Relaxed structures: In3Ga4As3Sb4

In In3Ga4As3Sb4, every Ga atom was replaced by B or Al. Each began in the structure of In3Ga4As3Sb4, and the atoms and the lattice relaxed within its symmetry.

In3Al4As3Sb4 (R3m), held on the lattice of In3Ga4As3Sb4, relaxed in PBE:
{"group": "R3m", "cell": {"a": 4.387, "c": 75.327}, "sites": [["Al", "3a", 0, 0, 0.1422], ["Al", "3a", 0, 0, 0.2854], ["Al", "3a", 0, 0, 0.5764], ["Al", "3a", 0, 0, 0.9999], ["As", "3a", 0, 0, 0.0328], ["As", "3a", 0, 0, 0.6095], ["As", "3a", 0, 0, 0.7469], ["In", "3a", 0, 0, 0.4254], ["In", "3a", 0, 0, 0.7113], ["In", "3a", 0, 0, 0.8599], ["Sb", "3a", 0, 0, 0.1778], ["Sb", "3a", 0, 0, 0.3212], ["Sb", "3a", 0, 0, 0.4636], ["Sb", "3a", 0, 0, 0.8977]]}
